Relaxed structures from a DFT study of interstitial P in GeSe2 (I-42d)

They can include metastable forms and reference structures, such as a clean host or a free molecule. Learned potentials proposed many of the starting structures, and made any amorphous part.

A periodic cell (Ge16PSe32, charge -3), relaxed in r2SCAN+rVV10:
49
Lattice="-11.5864 0 0 0 -11.5864 0 -5.7932 -5.7932 9.6418" pbc="T T T"
Ge -5.766 -11.523 0.024
Ge -11.809 -5.87 0.494
P -10.672 -3.605 0.685
Se -1.847 -7.796 1.012
Se -4.286 -4.327 1.083
Se -10.346 -10.227 1.165
Se -4.263 -10.055 1.176
Se -7.192 -7.197 1.243
Se -7.157 -1.52 1.182
Se -1.804 -1.165 1.194
Se -8.965 -4.183 1.993
Ge -11.878 -2.57 2.337
Ge -11.882 -8.845 2.357
Ge -5.745 -8.663 2.402
Ge -5.663 -2.903 2.427
Se -10.3 -7.349 3.405
Se -4.248 -12.917 3.487
Se -7.268 -10.156 3.47
Se -13.094 -4.242 3.484
Se -10.492 -12.882 3.748
Se -4.384 -7.277 3.75
Se -13.093 -10.241 3.842
Se -6.693 -4.292 4.011
Ge -8.867 -3.036 4.285
Ge -8.827 -8.763 4.636
Ge -14.462 -14.374 4.799
Ge -14.488 -8.695 4.962
Se -7.503 -13.121 5.765
Se -7.372 -7.314 5.821
Se -10.183 -4.378 5.805
Se -10.199 -10.121 5.994
Se -13.077 -7.159 6.025
Se -13.091 -12.957 6.096
Se -4.416 -10.112 6.131
Se -4.228 -4.121 6.084
Ge -8.766 -5.811 7.013
Ge -8.722 -11.623 7.124
Ge -14.644 -11.638 7.363
Ge -14.585 -5.744 7.398
Se -7.089 -16.078 8.061
Se -10.238 -13.031 8.323
Se -12.914 -15.878 8.436
Se -7.254 -10.33 8.401
Se -13.048 -10.154 8.365
Se -10.159 -7.168 8.357
Se -16.005 -12.966 8.68
Se -15.888 -7.532 8.877
Ge -11.588 -11.559 9.603
Ge -5.916 -5.921 9.574

A periodic cell (Ge16PSe32, charge -1), relaxed in r2SCAN+rVV10:
49
Lattice="-11.5864 0 0 0 -11.5864 0 -5.7932 -5.7932 9.6418" pbc="T T T"
Ge -0.163 -5.789 0.03
Ge -5.77 -11.589 0.119
P -10.545 -3.902 0.738
Se -1.671 -1.274 1.045
Se -4.349 -4.361 1.117
Se -10.3 -10.146 1.163
Se -7.228 -7.283 1.223
Se -1.618 -7.324 1.155
Se -4.31 -10.105 1.265
Se -7.204 -1.526 1.276
Se -8.886 -4.392 2.121
Ge -11.83 -2.718 2.261
Ge -11.747 -8.721 2.381
Ge -5.798 -8.691 2.453
Ge -5.696 -2.935 2.476
Se -4.216 -12.994 3.544
Se -10.243 -7.285 3.513
Se -13.118 -4.287 3.498
Se -10.442 -12.986 3.631
Se -7.298 -10.147 3.584
Se -13.131 -10.145 3.669
Se -4.408 -7.237 3.711
Se -6.677 -4.267 4.135
Ge -8.907 -3.115 4.375
Ge -8.8 -8.713 4.749
Ge -14.452 -14.449 4.826
Ge -2.946 -8.678 4.894
Se -7.549 -13.12 5.769
Se -10.265 -4.396 5.894
Se -10.263 -10.093 5.982
Se -7.373 -7.268 5.97
Se -13.035 -7.24 6.047
Se -13.063 -13.005 6.08
Se -4.402 -10.137 6.059
Se -4.236 -4.28 6.138
Ge -8.82 -11.647 7.075
Ge -8.812 -5.767 7.122
Ge -14.587 -11.626 7.271
Ge -14.387 -5.733 7.285
Se -7.295 -15.894 8.228
Se -7.365 -10.235 8.298
Se -10.231 -13.048 8.378
Se -13.096 -10.179 8.412
Se -15.919 -7.165 8.399
Se -10.192 -7.193 8.421
Se -12.977 -15.922 8.547
Se -16.047 -13.03 8.487
Ge -5.905 -5.75 9.506
Ge -11.627 -11.601 9.628

A periodic cell (Ge16PSe32, charge +1), relaxed in r2SCAN+rVV10:
49
Lattice="-11.5864 0 0 0 -11.5864 0 -5.7932 -5.7932 9.6418" pbc="T T T"
Ge -5.848 -5.822 0.003
Ge -5.991 -0.052 0.04
Ge -1.03 -11.148 0.75
Se -1.744 -1.764 0.996
Se -10.116 -4.294 1.051
Se -1.014 -7.442 1.161
Se -7.33 -7.26 1.176
Se -4.421 -4.352 1.176
Se -7.394 -1.538 1.234
Se -4.6 -10.24 1.343
Se -9.334 -10.13 1.726
Ge -11.688 -2.99 2.279
Ge -5.876 -2.943 2.405
Ge -11.009 -8.612 2.475
Ge -5.886 -8.615 2.467
Se -12.715 -10.183 3.291
Se -4.177 -7.23 3.365
Se -10.255 -13.12 3.475
Se -13.095 -4.482 3.466
Se -4.441 -13.121 3.646
Se -7.326 -4.397 3.585
Se -10.004 -7.105 3.926
Se -7.045 -9.969 4.026
Ge -2.848 -8.751 4.566
Ge -8.809 -2.957 4.739
Ge -2.921 -3.014 4.698
Ge -8.588 -8.58 5.135
Se -4.194 -10.255 5.777
Se -12.978 -13.181 5.852
Se -7.367 -13.096 5.943
Se -13.014 -7.436 5.939
Se -4.331 -4.497 5.887
Se -10.305 -4.331 5.939
Se -10.132 -10.092 6.132
Se -7.277 -7.094 6.404
Ge -14.355 -11.679 7.047
Ge -14.431 -5.882 7.097
Ge -8.766 -11.689 7.238
Ge -8.961 -5.708 7.34
Se -15.883 -13.075 8.192
Se -13.013 -15.967 8.28
Se -13.047 -10.22 8.35
Se -7.235 -10.285 8.394
Se -10.193 -13.094 8.5
Se -10.337 -7.259 8.458
Se -7.865 -15.699 8.662
Se -15.885 -6.865 8.747
P -16.327 -16.338 9.482
Ge -17.224 -11.632 9.487

A periodic cell (Ge16PSe32, charge -2, atomic moments summing to 0.7 μB), relaxed in r2SCAN+rVV10:
49
Lattice="-11.5864 0 0 0 -11.5864 0 -5.7932 -5.7932 9.6418" pbc="T T T"
Ge -0.175 -5.776 0.041
Ge -5.77 -11.608 0.175
P -10.54 -3.905 0.723
Se -1.697 -1.28 0.991
Se -10.31 -10.138 1.131
Se -4.327 -4.34 1.06
Se -7.224 -7.271 1.23
Se -1.642 -7.331 1.15
Se -4.286 -10.104 1.284
Se -7.204 -1.555 1.319
Se -8.888 -4.399 2.071
Ge -11.841 -2.715 2.236
Ge -11.76 -8.728 2.361
Ge -5.781 -8.68 2.445
Ge -5.689 -2.999 2.497
Se -4.196 -13.029 3.524
Se -10.243 -7.289 3.477
Se -13.126 -4.304 3.474
Se -10.585 -12.927 3.616
Se -7.291 -10.126 3.577
Se -13.13 -10.137 3.683
Se -4.408 -7.241 3.739
Se -6.578 -4.371 4.11
Ge -8.877 -3.028 4.364
Ge -8.812 -8.708 4.744
Ge -14.441 -14.471 4.822
Ge -14.533 -8.68 4.919
Se -7.455 -13.048 5.85
Se -10.304 -4.371 5.905
Se -10.259 -10.106 5.973
Se -7.412 -7.259 5.979
Se -13.071 -13.016 6.094
Se -4.421 -10.151 6.057
Se -13.006 -7.262 6.066
Se -4.213 -4.325 6.132
Ge -8.77 -11.618 7.087
Ge -8.876 -5.741 7.107
Ge -14.604 -11.64 7.27
Ge -14.351 -5.737 7.306
Se -7.288 -15.906 8.181
Se -10.23 -13.02 8.351
Se -13.095 -10.199 8.39
Se -7.383 -10.183 8.359
Se -15.899 -7.162 8.415
Se -10.213 -7.191 8.44
Se -16.06 -13.028 8.502
Se -12.983 -15.934 8.607
Ge -5.924 -5.755 9.489
Ge -11.617 -11.596 9.627

A periodic cell (Ge16PSe32, atomic moments summing to 0.7 μB), relaxed in r2SCAN+rVV10:
49
Lattice="-11.5864 0 0 0 -11.5864 0 -5.7932 -5.7932 9.6418" pbc="T T T"
Ge -0.303 -11.533 0.269
Se -7.26 -7.312 1.139
Se -4.397 -4.386 1.128
Se -7.211 -1.441 1.145
Se -10.245 -10.082 1.203
Se -4.34 -10.118 1.2
Se -1.433 -7.208 1.206
Se -9.821 -4.905 1.239
P -1.543 -3.159 1.607
Ge -10.821 -2.834 1.57
Se -1.897 -12.496 1.784
Ge -5.833 -2.941 2.345
Ge -5.792 -8.686 2.39
Ge -11.59 -8.618 2.471
Se -10.062 -13.099 3.413
Se -7.245 -4.424 3.528
Se -7.227 -10.14 3.592
Se -4.371 -7.206 3.575
Se -4.483 -13.107 3.677
Se -13.017 -10.02 3.729
Se -10.1 -7.261 3.711
Se -13.019 -4.182 3.663
Ge -8.697 -2.955 4.698
Ge -8.659 -8.749 4.853
Ge -14.5 -8.578 4.854
Ge -3.037 -2.96 4.891
Se -13.111 -13.039 5.936
Se -7.272 -13.138 5.962
Se -10.107 -10.219 6.026
Se -4.355 -10.048 6.031
Se -7.237 -7.25 6.024
Se -13.053 -7.14 6.023
Se -10.14 -4.35 5.957
Se -4.424 -4.411 6.099
Ge -8.676 -11.69 7.195
Ge -14.503 -11.584 7.158
Ge -8.709 -5.789 7.19
Ge -14.562 -5.87 7.373
Se -15.91 -13.145 8.257
Se -7.103 -10.261 8.255
Se -12.996 -10.18 8.324
Se -13.04 -15.929 8.435
Se -7.243 -15.942 8.378
Se -10.133 -13.087 8.43
Se -10.13 -7.223 8.407
Se -16.295 -7.471 9.066
Ge -17.298 -11.73 9.541
Ge -11.561 -17.347 9.609
Ge -11.63 -11.643 9.579

A periodic cell (Ge16PSe32, charge +1), relaxed in r2SCAN+rVV10:
49
Lattice="-11.5864 0 0 0 -11.5864 0 -5.7932 -5.7932 9.6418" pbc="T T T"
Ge -5.823 -11.585 0.011
Ge -11.481 -5.868 0.135
Se -4.13 -4.28 1.044
Se -1.513 -1.477 1.003
Se -7.096 -7.309 1.08
Se -10.217 -10.18 1.156
Se -4.333 -10.195 1.205
Se -1.43 -7.198 1.314
Se -9.983 -4.012 1.298
Se -7.168 -1.5 1.278
Ge -5.533 -2.839 2.325
Ge -11.677 -8.833 2.434
Ge -5.737 -8.717 2.409
Ge -11.693 -2.637 2.466
P -8.871 -4.577 3.411
Se -6.667 -4.63 3.437
Se -4.22 -12.95 3.633
Se -13.129 -10.247 3.636
Se -7.224 -10.139 3.597
Se -10.244 -7.384 3.62
Se -12.971 -4.255 3.614
Se -4.315 -7.297 3.655
Se -10.474 -12.684 3.75
Ge -9.19 -14.321 4.84
Ge -8.655 -8.693 4.801
Ge -14.438 -14.439 4.867
Ge -14.472 -8.739 4.867
Se -7.326 -13.178 5.79
Se -13.019 -7.234 5.991
Se -7.323 -7.118 5.968
Se -4.298 -4.31 6.035
Se -4.314 -10.157 6.122
Se -9.987 -10.137 6.137
Se -13.028 -13.049 6.164
Se -10.388 -4.185 6.331
Ge -8.511 -11.652 7.211
Ge -14.482 -5.835 7.22
Ge -8.798 -5.709 7.207
Ge -14.443 -11.572 7.336
Se -15.997 -7.262 8.342
Se -7.262 -15.89 8.354
Se -9.984 -13.027 8.447
Se -7.012 -10.218 8.424
Se -10.179 -7.211 8.407
Se -13.151 -15.966 8.534
Se -12.953 -10.131 8.48
Se -15.797 -13.056 8.62
Ge -5.839 -5.779 9.517
Ge -11.429 -11.561 9.625

A periodic cell (Ge16PSe32, charge +1), relaxed in r2SCAN+rVV10:
49
Lattice="-11.5864 0 0 0 -11.5864 0 -5.7932 -5.7932 9.6418" pbc="T T T"
Ge -5.817 -0.02 0.01
Ge -0.131 -11.467 0.131
Se -7.28 -7.325 1.126
Se -4.452 -4.416 1.137
Se -4.401 -10.14 1.213
Se -10.157 -10.049 1.222
Se -1.378 -7.183 1.169
Se -9.774 -4.788 1.159
Se -7.269 -1.47 1.203
P -1.66 -3.112 1.375
Se -1.736 -12.442 1.674
Ge -11.118 -3.247 2.218
Ge -5.825 -8.682 2.404
Ge -5.854 -2.956 2.369
Ge -11.556 -8.599 2.458
Se -10.124 -13.149 3.488
Se -13.135 -4.319 3.508
Se -4.396 -13.141 3.623
Se -7.263 -10.108 3.624
Se -4.388 -7.197 3.574
Se -7.241 -4.415 3.608
Se -12.999 -10.001 3.695
Se -10.141 -7.202 3.734
Ge -2.953 -8.609 4.821
Ge -8.672 -2.949 4.804
Ge -8.684 -8.681 4.864
Ge -2.98 -2.962 4.898
Se -13.026 -13.092 5.929
Se -4.342 -10.162 5.937
Se -7.248 -13.063 5.963
Se -10.113 -10.169 6.042
Se -10.143 -4.338 6.03
Se -13.154 -7.193 6.116
Se -7.26 -7.223 6.07
Se -4.43 -4.425 6.07
Ge -14.462 -11.618 7.104
Ge -8.671 -11.625 7.205
Ge -8.714 -5.777 7.27
Ge -14.608 -5.828 7.372
Se -15.862 -13.154 8.25
Se -7.012 -10.226 8.214
Se -12.998 -10.206 8.302
Se -7.277 -15.864 8.415
Se -13.104 -15.964 8.489
Se -10.066 -13.072 8.455
Se -10.146 -7.245 8.452
Se -16.106 -7.23 8.632
Ge -17.242 -11.724 9.506
Ge -11.644 -11.682 9.558

A periodic cell (Ge16PSe32, atomic moments summing to 0.5 μB), relaxed in r2SCAN+rVV10:
49
Lattice="-11.5864 0 0 0 -11.5864 0 -5.7932 -5.7932 9.6418" pbc="T T T"
Ge -0.053 -11.45 0.006
Ge -11.546 -5.958 0.108
Ge -5.821 -5.851 0.083
Se -7.161 -1.44 0.93
Se -10.143 -4.361 1.143
Se -1.47 -1.42 1.113
Se -4.375 -10.159 1.224
Se -4.343 -4.351 1.191
Se -10.149 -10.098 1.251
Se -7.289 -7.263 1.304
Se -1.381 -7.228 1.486
Ge -11.594 -2.869 2.289
Ge -5.75 -2.779 2.265
Ge -5.862 -8.778 2.446
Ge -11.548 -8.741 2.602
Se -10.158 -12.936 3.388
Se -7.319 -4.15 3.372
Se -4.326 -12.964 3.544
Se -7.23 -10.365 3.525
Se -13.022 -4.259 3.573
Se -13.066 -10.187 3.716
Se -4.398 -7.334 3.653
Se -10.021 -7.455 3.868
Ge -8.736 -14.331 4.656
Ge -2.898 -14.414 4.767
Ge -8.704 -9.134 4.946
Ge -14.523 -8.728 4.895
Se -7.107 -6.297 5.643
Se -4.357 -4.293 5.917
Se -10.202 -4.09 5.929
Se -7.259 -13.078 6.014
Se -13.063 -12.996 6.016
Se -10.28 -10.536 6.038
Se -13.075 -7.234 6.038
Se -4.392 -10.155 6.113
P -7.588 -8.188 6.712
Ge -14.519 -5.723 7.167
Ge -8.62 -5.296 7.195
Ge -8.783 -11.822 7.327
Ge -14.52 -11.621 7.278
Se -9.947 -7.018 8.202
Se -13.057 -15.854 8.338
Se -16.016 -7.095 8.4
Se -15.907 -13.135 8.471
Se -13.049 -10.216 8.489
Se -10.202 -13.197 8.624
Se -7.335 -10.424 8.608
Se -7.273 -15.616 8.675
Ge -11.532 -5.71 9.466

A periodic cell (Ge16PSe32, atomic moments summing to 0.5 μB), relaxed in r2SCAN+rVV10:
49
Lattice="-11.5864 0 0 0 -11.5864 0 -5.7932 -5.7932 9.6418" pbc="T T T"
Ge -11.592 -11.64 0.14
Se -9.898 -4.261 0.95
Se -4.504 -4.226 1.034
Se -7.381 -1.462 0.988
Se -4.471 -10.183 1.151
Se -7.326 -7.248 1.171
Se -1.317 -7.177 1.217
Se -10.126 -10.158 1.27
Se -1.317 -1.591 1.411
Ge -5.965 -2.825 2.299
Ge -5.915 -8.753 2.364
Ge -11.196 -2.897 2.407
Ge -11.544 -8.67 2.461
P -2.6 -4.655 3.347
Se -4.459 -7.285 3.511
Se -9.89 -12.942 3.642
Se -4.664 -12.931 3.58
Se -7.291 -10.196 3.624
Se -13.05 -10.096 3.609
Se -7.254 -4.335 3.597
Se -10.085 -7.282 3.712
Se -12.055 -4.479 3.929
Ge -2.979 -8.667 4.749
Ge -3.321 -2.938 4.712
Ge -8.548 -14.431 4.902
Ge -8.655 -8.743 4.89
Se -13.204 -13.197 5.76
Se -4.376 -10.157 5.962
Se -13.206 -7.166 5.984
Se -10.097 -10.178 6.097
Se -7.186 -7.273 6.054
Se -7.15 -12.998 6.165
Se -9.943 -4.235 6.231
Se -4.643 -4.25 6.241
Ge -14.493 -11.68 7.052
Ge -14.656 -5.71 7.204
Ge -8.669 -11.612 7.333
Ge -8.609 -5.853 7.308
Se -12.995 -10.25 8.197
Se -13.081 -15.917 8.328
Se -15.901 -13.04 8.391
Se -10.181 -7.261 8.366
Se -10.129 -13.08 8.501
Se -7.236 -10.135 8.512
Se -15.982 -7.218 8.456
Se -7.313 -16.019 8.674
Ge -11.667 -5.809 9.521
Ge -11.664 -11.643 9.569
Ge -17.25 -11.533 9.623

A periodic cell (Ge16PSe32, charge -1), relaxed in r2SCAN+rVV10:
49
Lattice="-11.5864 0 0 0 -11.5864 0 -5.7932 -5.7932 9.6418" pbc="T T T"
Ge -11.563 -11.563 0.081
Ge -11.332 -5.66 0.156
Se -4.167 -5.172 0.632
Se -4.486 -10.027 1.149
Se -10.064 -10.118 1.231
Se -7.302 -1.327 1.235
Se -1.394 -1.421 1.31
Se -7.495 -7.216 1.416
Se -9.955 -4.21 1.412
Se -1.144 -7.013 1.536
Ge -5.702 -3.055 2.009
Ge -5.914 -8.653 2.44
Ge -11.447 -8.719 2.547
Ge -11.538 -2.849 2.54
Se -4.417 -13.049 3.389
Se -13.053 -10.12 3.577
Se -4.391 -7.221 3.582
Se -13.079 -4.281 3.649
Se -7.187 -4.274 3.559
Se -7.235 -10.16 3.705
Se -10.15 -13.006 3.817
Se -10.121 -7.345 3.922
Ge -3.07 -2.83 4.691
Ge -8.548 -14.464 4.833
Ge -2.93 -8.665 4.758
Ge -8.609 -8.771 5.05
Se -7.021 -13.025 5.932
Se -13.244 -12.907 5.865
Se -4.436 -10.051 5.934
Se -13.115 -7.227 6.007
Se -10.018 -4.349 6.046
Se -4.434 -4.332 5.955
Se -7.188 -7.245 6.186
Se -9.921 -10.274 6.309
Ge -14.631 -11.501 7.17
Ge -14.571 -5.756 7.186
Ge -8.671 -5.792 7.337
Ge -8.253 -11.607 7.406
Se -11.035 -13.328 7.899
Se -13.077 -15.892 8.292
Se -15.975 -7.201 8.443
Se -7.234 -15.913 8.548
Se -15.895 -13.004 8.499
Se -13.241 -10.09 8.469
Se -6.841 -9.999 8.476
Se -10.179 -7.209 8.504
P -9.135 -12.917 9.095
Ge -11.986 -11.829 9.46
Ge -11.71 -17.328 9.612

A periodic cell (Ge16PSe32, charge -1), relaxed in r2SCAN+rVV10:
49
Lattice="-11.5864 0 0 0 -11.5864 0 -5.7932 -5.7932 9.6418" pbc="T T T"
Ge -0.088 -0.105 0.035
Ge -5.57 -0.422 0.264
P -4.436 -9.162 0.687
Se -1.483 -7.208 1.047
Se -10.191 -10.168 1.127
Se -7.36 -6.887 1.155
Se -10.189 -4.348 1.161
Se -4.389 -4.35 1.156
Se -7.324 -1.703 1.21
Se -1.505 -1.499 1.349
Se -4.114 -11.081 1.869
Ge -11.596 -8.618 2.271
Ge -5.783 -8.246 2.32
Ge -11.636 -2.981 2.444
Ge -5.918 -3.125 2.49
Se -7.148 -9.915 3.389
Se -10.152 -7.148 3.445
Se -13.056 -9.945 3.548
Se -10.164 -13.133 3.629
Se -7.384 -4.51 3.715
Se -13.05 -4.448 3.664
Se -4.527 -13.334 3.826
Se -4.412 -6.97 3.786
Ge -8.669 -8.595 4.615
Ge -2.927 -8.496 4.826
Ge -8.733 -2.957 4.878
Ge -14.536 -3.102 4.962
Se -10.101 -10.107 5.734
Se -4.366 -10.129 5.835
Se -13.09 -13.071 5.945
Se -7.272 -13.049 6.02
Se -7.282 -7.257 5.992
Se -13.13 -7.177 6.138
Se -10.196 -4.399 6.056
Se -4.302 -4.446 6.288
Ge -14.516 -11.539 7.076
Ge -8.693 -11.465 7.053
Ge -8.777 -5.903 7.239
Ge -14.339 -5.704 7.722
Se -10.305 -12.797 8.151
Se -13.116 -9.996 8.208
Se -15.957 -12.947 8.332
Se -7.273 -10.06 8.325
Se -10.169 -7.495 8.296
Se -16.11 -7.295 8.402
Se -7.386 -16.047 8.502
Se -12.148 -15.736 9.117
Ge -5.833 -11.521 9.532
Ge -11.698 -11.395 9.475

A periodic cell (Ge16PSe32, charge -2, atomic moments summing to 0.7 μB), relaxed in r2SCAN+rVV10:
49
Lattice="-11.5864 0 0 0 -11.5864 0 -5.7932 -5.7932 9.6418" pbc="T T T"
Ge -5.868 -5.71 0.051
Ge -11.389 -11.593 0.17
Se -4.466 -10.229 0.893
Se -1.322 -7.378 0.969
Se -7.28 -7.256 1.178
Se -10.123 -4.455 1.203
Se -9.978 -10.132 1.347
Se -4.466 -4.276 1.312
Se -1.348 -1.457 1.277
Se -7.363 -1.434 1.293
Ge -5.799 -8.793 2.245
Ge -11.587 -3.006 2.449
Ge -11.4 -8.525 2.49
Ge -5.844 -2.77 2.532
Se -4.093 -7.393 3.109
Se -12.93 -10.129 3.433
Se -10.16 -13.067 3.582
Se -7.173 -10.142 3.55
Se -7.351 -4.275 3.638
Se -4.291 -13.026 3.671
Se -13.054 -4.333 3.67
Se -9.802 -7.132 4.239
Ge -2.877 -8.779 4.599
Ge -8.773 -14.447 4.905
Ge -14.443 -14.472 5.076
Ge -8.187 -8.759 5.308
Se -6.093 -6.883 5.536
Se -4.545 -4.72 5.711
Se -12.82 -12.766 5.861
Se -10.119 -10.334 5.886
Se -4.299 -10.113 5.939
Se -13.14 -7.324 5.899
Se -7.285 -13.074 6.12
Se -10.312 -3.948 6.355
Ge -9.495 -6.158 6.48
Ge -14.35 -11.508 7.11
Ge -14.671 -5.957 7.109
Ge -8.758 -11.597 7.276
P -7.388 -6.705 7.359
Se -13.241 -16.005 8.242
Se -15.841 -12.977 8.243
Se -7.056 -16.235 8.348
Se -10.552 -7.386 8.261
Se -7.219 -10.132 8.388
Se -13.077 -10.053 8.479
Se -15.809 -7.369 8.634
Se -10.118 -12.966 8.656
Ge -5.739 -11.609 9.52
Ge -11.829 -5.863 9.505

A periodic cell (Ge16PSe32, charge -2, atomic moments summing to 0.6 μB), relaxed in r2SCAN+rVV10:
49
Lattice="-11.5864 0 0 0 -11.5864 0 -5.7932 -5.7932 9.6418" pbc="T T T"
Ge -11.587 -5.689 0.025
Ge -5.99 -5.437 0.161
P -7.119 -8.306 0.486
Se -10.187 -10.205 1.036
Se -7.141 -1.44 1.032
Se -1.45 -7.237 1.132
Se -4.248 -4.129 1.101
Se -4.129 -10.54 1.278
Se -1.51 -1.452 1.306
Se -10.171 -4.357 1.392
Se -7.489 -6.384 1.713
Ge -5.786 -9.119 2.205
Ge -11.604 -8.749 2.289
Ge -5.68 -2.732 2.387
Ge -11.603 -2.84 2.495
Se -4.465 -7.45 3.326
Se -13.018 -10.179 3.521
Se -10.1 -7.394 3.528
Se -10.138 -12.951 3.645
Se -4.283 -12.953 3.709
Se -7.2 -10.367 3.694
Se -13.032 -4.288 3.709
Se -7.12 -4.116 3.655
Ge -2.945 -8.703 4.655
Ge -8.655 -8.85 4.769
Ge -2.968 -14.506 4.926
Ge -8.612 -14.314 4.884
Se -7.197 -7.26 5.788
Se -13.183 -7.21 5.849
Se -4.344 -10.14 5.93
Se -10.042 -4.354 5.854
Se -10.078 -10.196 6.048
Se -13.078 -13.038 6.068
Se -4.382 -4.368 6.086
Se -7.304 -12.964 6.245
Ge -8.621 -5.857 7.05
Ge -14.453 -11.468 7.22
Ge -14.533 -5.879 7.391
Ge -8.897 -11.681 7.625
Se -12.445 -16.094 8.015
Se -13.001 -9.904 8.233
Se -9.935 -7.42 8.237
Se -7.259 -16.012 8.349
Se -7.135 -10.089 8.358
Se -16.221 -7.461 8.353
Se -15.849 -12.896 8.493
Se -10.958 -13.249 8.912
Ge -11.329 -5.956 9.464
Ge -5.885 -5.927 9.582

A periodic cell (Ge16PSe32, charge -3), relaxed in r2SCAN+rVV10:
49
Lattice="-11.5864 0 0 0 -11.5864 0 -5.7932 -5.7932 9.6418" pbc="T T T"
Ge -11.458 -5.905 0.031
Ge -5.814 -11.543 0.054
Se -9.897 -4.249 0.734
Se -4.399 -4.394 0.943
Se -10.154 -10.115 1.243
Se -7.021 -7.254 1.211
Se -7.218 -1.444 1.266
Se -1.54 -1.174 1.314
Se -4.343 -10.228 1.365
Se -1.282 -7.087 1.545
Ge -11.643 -2.881 2.198
Ge -5.755 -3.062 2.261
Ge -5.74 -8.675 2.543
Ge -11.53 -8.744 2.588
Se -4.418 -13.13 3.53
Se -7.283 -4.419 3.492
Se -13.163 -4.239 3.502
Se -10.202 -13.04 3.601
Se -7.256 -10.157 3.669
Se -12.986 -10.144 3.787
Se -10.059 -7.363 3.829
Se -4.234 -7.445 3.878
Ge -8.677 -2.889 4.667
Ge -2.951 -2.899 4.798
Ge -8.646 -8.826 5.041
Ge -14.326 -8.838 5.324
Se -13.048 -6.652 5.632
Se -7.148 -13.053 5.781
Se -4.468 -10.489 5.84
Se -10.089 -4.379 5.878
Se -13.1 -13.064 6.076
Se -4.42 -4.222 6.136
Se -7.237 -7.295 6.215
Se -10.075 -10.307 6.271
Ge -14.443 -5.638 7.221
Ge -14.773 -11.856 7.264
Ge -8.551 -11.882 7.298
Ge -8.707 -5.726 7.251
Se -13.236 -8.94 7.639
Se -7.263 -15.83 8.41
Se -16.204 -13.366 8.396
Se -10.18 -7.159 8.425
Se -7.163 -10.331 8.463
Se -15.823 -7.134 8.47
Se -13.047 -15.827 8.572
Se -9.551 -13.452 8.654
P -13.744 -10.65 8.948
Ge -11.48 -11.813 9.131
Ge -5.838 -17.315 9.619

A periodic cell (Ge16PSe32, charge -3, atomic moments summing to 1.3 μB), relaxed in r2SCAN+rVV10:
49
Lattice="-11.5864 0 0 0 -11.5864 0 -5.7932 -5.7932 9.6418" pbc="T T T"
Ge -11.519 -5.921 0.049
Ge -5.81 -11.543 0.087
Se -4.422 -4.419 0.991
Se -10.046 -4.257 0.95
Se -1.453 -1.317 1.129
Se -10.151 -10.161 1.237
Se -7.137 -7.277 1.274
Se -7.223 -1.436 1.312
Se -4.344 -10.205 1.368
Se -1.366 -7.187 1.462
Ge -5.764 -3.04 2.308
Ge -11.605 -2.852 2.265
Ge -11.587 -8.8 2.551
Ge -5.737 -8.659 2.56
Se -13.126 -4.282 3.411
Se -4.372 -13.118 3.515
Se -7.261 -4.406 3.55
Se -10.171 -13.043 3.61
Se -7.248 -10.15 3.673
Se -10.077 -7.356 3.702
Se -12.998 -10.183 3.76
Se -4.294 -7.374 3.827
Ge -8.673 -2.911 4.748
Ge -2.887 -2.905 4.747
Ge -8.675 -8.785 4.964
Ge -14.34 -8.788 5.332
Se -12.825 -6.572 5.695
Se -7.155 -13.022 5.825
Se -4.485 -10.55 5.89
Se -10.139 -4.413 5.89
Se -13.073 -13.098 6.061
Se -4.316 -4.234 6.093
Se -10.1 -10.251 6.199
Se -7.273 -7.286 6.169
Ge -14.309 -5.632 7.183
Ge -14.75 -11.872 7.266
Ge -8.591 -11.788 7.259
Ge -8.73 -5.745 7.259
Se -13.117 -8.936 7.676
Se -7.259 -15.833 8.37
Se -15.767 -7.13 8.382
Se -16.172 -13.366 8.471
Se -9.76 -13.355 8.513
Se -7.211 -10.304 8.497
Se -10.164 -7.175 8.481
Se -13.046 -15.816 8.648
P -13.688 -10.657 8.92
Ge -11.594 -11.795 9.348
Ge -5.771 -5.733 9.528

A periodic cell (Ge16PSe32, charge -1), relaxed in r2SCAN+rVV10:
49
Lattice="-11.5864 0 0 0 -11.5864 0 -5.7932 -5.7932 9.6418" pbc="T T T"
Ge -5.764 -11.585 0.01
Ge -11.634 -5.877 0.09
Se -4.362 -4.431 1.121
Se -1.452 -1.369 1.094
Se -10.161 -10.173 1.234
Se -10.207 -4.311 1.198
Se -7.195 -1.463 1.224
Se -4.287 -10.216 1.253
Se -7.102 -7.37 1.358
Se -1.482 -7.266 1.374
Ge -5.766 -2.978 2.351
Ge -11.644 -2.803 2.351
Ge -11.606 -8.766 2.496
Ge -5.668 -8.804 2.582
Se -4.341 -13.081 3.529
Se -13.065 -4.277 3.521
Se -10.147 -13.016 3.593
Se -7.256 -10.226 3.644
Se -10.095 -7.313 3.616
Se -7.246 -4.36 3.586
Se -12.946 -10.232 3.746
Se -4.213 -7.518 3.892
Ge -8.647 -8.739 4.847
Ge -8.7 -2.904 4.766
Ge -2.916 -2.894 4.797
Ge -14.236 -8.894 5.281
Se -13.049 -6.668 5.551
Se -10.126 -4.387 5.945
Se -7.223 -13.087 5.979
Se -4.381 -10.429 6.005
Se -7.212 -7.269 6.038
Se -13.079 -13.102 6.09
Se -10.088 -10.189 6.058
Se -4.369 -4.224 6.094
Ge -8.657 -11.665 7.226
Ge -8.667 -5.782 7.191
Ge -14.415 -5.676 7.18
Ge -14.658 -11.842 7.354
Se -12.984 -8.913 7.539
Se -7.223 -15.883 8.346
Se -10.075 -13.13 8.42
Se -15.818 -7.181 8.4
Se -10.121 -7.208 8.393
Se -13.026 -15.889 8.544
Se -16.139 -13.259 8.546
Se -7.247 -10.237 8.475
P -13.514 -10.562 8.927
Ge -5.766 -5.75 9.543
Ge -11.606 -11.732 9.609
